Relaxed structures: SnPbSi10Ge12

One point defect at a time was put into SnPbSi10Ge12: Si vacancy (site 5 of 10); Si vacancy (site 6 of 10); Ge vacancy (site 6 of 12). The perfect cell has 24 atoms. Its lattice was held, and the atoms relaxed.

SnPbSi10Ge12 (P1), relaxed in r2SCAN (VASP):
24
Lattice="6.3084 -2.8264 0.0016 3.787 2.8266 7.578 -2.5194 -5.6482 7.5735" pbc="T T T"
Ge 5.705 -2.475 1.741
Si 1.276 -0.943 2.482
Pb 5.047 -0.931 3.786
Ge 0.747 -2.237 4.465
Si 2.501 -3.766 5.091
Si 8.818 -0.928 5.096
Ge 4.386 -2.472 5.828
Si 6.317 -3.779 6.36
Ge 1.879 0.437 6.947
Ge 1.882 -5.205 6.963
Si 3.793 -6.605 7.568
Si 3.782 -0.961 7.584
Ge 5.698 -5.205 8.202
Ge 5.694 0.437 8.197
Si 1.258 -3.761 8.796
Si 7.562 -0.953 8.784
Ge 3.179 -2.443 9.368
Si 5.076 -3.751 10.066
Ge 0.481 -5.03 10.672
Ge 6.836 -2.229 10.684
Sn 2.527 -0.927 11.364
Ge 4.57 -5.025 12.06
Ge 1.886 -2.439 13.365
Si 3.799 -3.76 13.946

SnPbSi10Ge12 (P1), relaxed in PBE (GPAW):
24
Lattice="6.3859 -2.861 0.0014 3.8336 2.8619 7.6709 -2.5503 -5.7165 7.6654" pbc="T T T"
Ge 5.776 -2.503 1.765
Si 1.292 -0.955 2.512
Pb 5.111 -0.941 3.832
Ge 0.753 -2.266 4.52
Si 2.531 -3.812 5.154
Si 8.925 -0.939 5.159
Ge 4.44 -2.499 5.895
Si 6.393 -3.824 6.437
Ge 1.906 -5.268 7.048
Ge 1.902 0.443 7.032
Si 3.84 -6.685 7.66
Si 3.828 -0.972 7.676
Ge 5.768 -5.268 8.301
Ge 5.764 0.443 8.297
Si 1.274 -3.806 8.902
Si 7.655 -0.964 8.891
Ge 3.217 -2.47 9.484
Si 5.139 -3.796 10.188
Ge 0.49 -5.093 10.803
Ge 6.923 -2.256 10.815
Sn 2.558 -0.938 11.502
Ge 4.625 -5.085 12.207
Ge 1.909 -2.466 13.526
Si 3.845 -3.804 14.117

A neutral Si vacancy (site 5 of 10) in SnPbSi10Ge12 (P1), 24-atom cell, relaxed in r2SCAN (VASP):
23
Lattice="6.3084 -2.8264 0.0016 3.787 2.8266 7.578 -2.5194 -5.6482 7.5735" pbc="T T T"
Ge 5.652 -2.451 1.757
Si 1.233 -0.898 2.53
Pb 4.95 -0.704 3.704
Ge 0.737 -2.332 4.447
Si 2.584 -3.771 5.062
Si 8.762 -0.916 5.091
Ge 4.481 -2.463 5.772
Si 6.345 -3.946 6.444
Ge 1.882 0.373 6.929
Ge 2.037 -4.962 7.127
Si 3.814 -6.583 7.605
Si 3.815 -0.996 7.56
Ge 5.68 0.476 8.247
Ge 5.796 -5.453 8.468
Si 7.538 -0.965 8.767
Ge 3.08 -2.767 9.075
Si 5.066 -3.784 10.096
Ge 0.316 -4.729 10.448
Ge 6.873 -2.287 10.655
Sn 2.535 -1.134 11.177
Ge 4.562 -4.896 12.191
Ge 1.864 -2.415 13.363
Si 3.84 -3.586 14.109

A neutral Si vacancy (site 5 of 10) in SnPbSi10Ge12 (P1), 24-atom cell, relaxed in PBE (GPAW):
23
Lattice="6.3859 -2.861 0.0014 3.8336 2.8619 7.6709 -2.5503 -5.7165 7.6654" pbc="T T T"
Ge 5.733 -2.478 1.784
Si 1.269 -0.9 2.559
Pb 5.007 -0.72 3.76
Ge 0.747 -2.348 4.5
Si 2.605 -3.821 5.128
Si 8.889 -0.931 5.145
Ge 4.523 -2.493 5.859
Si 6.419 -3.982 6.518
Ge 1.91 0.381 7.012
Ge 2.041 -5.041 7.212
Si 3.868 -6.652 7.701
Si 3.849 -1.014 7.677
Ge 5.749 0.477 8.351
Ge 5.885 -5.498 8.556
Si 7.636 -0.975 8.873
Ge 3.069 -2.827 9.191
Si 5.115 -3.827 10.214
Ge 0.355 -4.772 10.553
Ge 6.951 -2.314 10.785
Sn 2.57 -1.139 11.308
Ge 4.626 -4.968 12.335
Ge 1.892 -2.435 13.525
Si 3.881 -3.641 14.276

A neutral Si vacancy (site 6 of 10) in SnPbSi10Ge12 (P1), 24-atom cell, relaxed in r2SCAN (VASP):
23
Lattice="6.3084 -2.8264 0.0016 3.787 2.8266 7.578 -2.5194 -5.6482 7.5735" pbc="T T T"
Ge 5.587 -2.867 1.401
Si 1.269 -0.986 2.503
Pb 5.04 -1.164 3.56
Ge 0.746 -2.116 4.594
Si 2.46 -3.752 5.108
Ge 4.37 -2.435 5.83
Si 6.362 -3.597 6.527
Ge 1.874 -5.256 6.957
Ge 8.364 -2.135 7.117
Si 3.803 -6.647 7.552
Si 3.83 -0.923 7.624
Ge 5.674 -5.168 8.252
Ge 5.826 0.227 8.424
Si 1.232 -3.757 8.788
Ge 3.134 -2.404 9.386
Si 5.031 -3.708 10.113
Ge 6.708 -1.99 10.531
Ge 0.497 -5.079 10.643
Sn 2.458 -0.725 11.308
Ge 4.532 -5.112 12.036
Si 0.056 -3.741 12.633
Ge 1.958 -2.414 13.306
Si 3.807 -3.896 14.013

A neutral Si vacancy (site 6 of 10) in SnPbSi10Ge12 (P1), 24-atom cell, relaxed in PBE (GPAW):
23
Lattice="6.3859 -2.861 0.0014 3.8336 2.8619 7.6709 -2.5503 -5.7165 7.6654" pbc="T T T"
Ge 5.596 -2.929 1.422
Si 1.266 -0.993 2.527
Pb 5.113 -1.164 3.592
Ge 0.76 -2.154 4.642
Si 2.511 -3.793 5.162
Ge 4.435 -2.449 5.896
Si 6.435 -3.655 6.597
Ge 1.903 -5.316 7.038
Ge 8.443 -2.184 7.203
Si 3.834 -6.733 7.671
Si 3.89 -0.92 7.72
Ge 5.741 -5.237 8.353
Ge 5.929 0.244 8.524
Si 1.251 -3.802 8.893
Ge 3.183 -2.429 9.501
Si 5.108 -3.747 10.23
Ge 6.822 -2.01 10.646
Ge 0.495 -5.141 10.772
Sn 2.489 -0.744 11.457
Ge 4.592 -5.158 12.186
Si 0.046 -3.793 12.794
Ge 1.966 -2.445 13.488
Si 3.85 -3.928 14.184

A neutral Ge vacancy (site 6 of 12) in SnPbSi10Ge12 (P1), 24-atom cell, relaxed in r2SCAN (VASP):
23
Lattice="6.3084 -2.8264 0.0016 3.787 2.8266 7.578 -2.5194 -5.6482 7.5735" pbc="T T T"
Ge 5.826 -2.477 1.593
Si 1.285 -0.997 2.479
Pb 5.124 -1.047 3.811
Ge 0.404 -2.323 4.341
Si 2.393 -3.76 5.127
Si 2.674 1.804 5.106
Ge 4.308 -2.501 5.972
Si 6.312 -3.821 6.354
Ge 1.975 -5.242 6.995
Ge 1.952 0.367 6.95
Si 3.969 -6.625 7.381
Si 3.781 -1.017 7.81
Ge 5.831 -5.274 8.222
Ge 5.734 0.382 8.24
Si 7.676 -0.982 8.75
Si 1.401 -3.827 8.896
Ge 3.263 -2.471 9.781
Si 5.274 -3.888 10.171
Ge 0.543 -5.15 10.704
Sn 7.454 -2.442 10.93
Ge 4.694 -5.169 12.126
Ge 2.103 -2.44 13.046
Si 3.884 -3.82 13.946

A neutral Ge vacancy (site 6 of 12) in SnPbSi10Ge12 (P1), 24-atom cell, relaxed in PBE (GPAW):
23
Lattice="6.3859 -2.861 0.0014 3.8336 2.8619 7.6709 -2.5503 -5.7165 7.6654" pbc="T T T"
Ge 5.89 -2.532 1.627
Si 1.312 -1.024 2.52
Pb 5.186 -1.063 3.858
Ge 0.432 -2.421 4.382
Si 2.453 -3.822 5.19
Si 2.7 1.846 5.167
Ge 4.382 -2.551 6.041
Si 6.413 -3.898 6.409
Ge 1.98 0.368 7.027
Ge 1.999 -5.296 7.092
Si 4.004 -6.708 7.494
Si 3.838 -1.029 7.886
Ge 5.889 -5.332 8.329
Ge 5.811 0.393 8.33
Si 7.759 -1.021 8.87
Si 1.427 -3.845 9.009
Ge 3.293 -2.436 9.916
Si 5.319 -3.907 10.28
Ge 0.549 -5.198 10.834
Sn 7.533 -2.523 11.072
Ge 4.737 -5.21 12.261
Ge 2.111 -2.422 13.206
Si 3.923 -3.84 14.11
